Pb2Cd3Se3Te2 (R3m)

This crystal was built from Mg2Cd3Se3Te2 (R3m; itself made from CdSe by substitution) by replacing Mg by Hg, then replacing Hg by Pb.

Structure relaxed by r2SCAN in the program VASP. Also run on that structure: the hybrid HSE06 (VASP). Relaxed separately: PBEsol (VASP).

Computing times, on virtual CPUs of a shared Intel Xeon server
Method | k-points | One run
r2SCAN (VASP) | 7×7×7 | 4.2 min on 12 CPUs
PBEsol (VASP) | 7×7×7 | 5.6 min on 2 CPUs
TASK (VASP) | 7×7×7 | 3.8 min on 4 CPUs
HSE06 (VASP) | 4×4×4 | 20 min on 16 CPUs
One run is the wall time to compute the 10-atom cell from scratch, at fixed geometry with those k-points, plus any analysis of its bands, orbitals and charges, which differs between methods.

A machine-learned potential finds that this structure, once disturbed, distorts and gains at least 55 meV per atom. Spin-orbit coupling is left out of the properties listed below, though the crystal holds Pb and Te.

The crystal is trigonal (R3m). Its primitive cell in POSCAR format:
Pb2Cd3Se3Te2
1.0
0 2.2357 -3.8723
0 -4.4714 0
-20.3999 0 2.5816
Pb Se Cd Te
2 3 3 2
Direct
0.0029 0.0014 0.0043
0.4079 0.2039 0.6118
0.2929 0.6465 0.9394
0.5124 0.2562 0.7687
0.1068 0.0534 0.1602
0.2042 0.6021 0.8062
0.5932 0.7966 0.3898
0.7989 0.3995 0.1984
0.6875 0.8437 0.5312
0.8933 0.4467 0.34

Property | Method and value
Band gap (eV) | r2SCAN gives 1.23, HSE06 gives 1.57, PBEsol gives 0.83
Formation energy (eV/atom) | r2SCAN gives −0.519, PBEsol gives −0.339
Volume per atom (Å³) | r2SCAN gives 35.32, PBEsol gives 34.34
Harmonic-mean electron mass (m_e) | PBEsol gives 0.242

In r2SCAN the gap is indirect; the valence edge is mainly Se p and Te p. TASK in the program VASP disagrees on the band gap, giving 2.06 eV.

At 0 K, the machine-learned potential SevenNet-0 finds no imaginary vibration in a supercell of 40 atoms.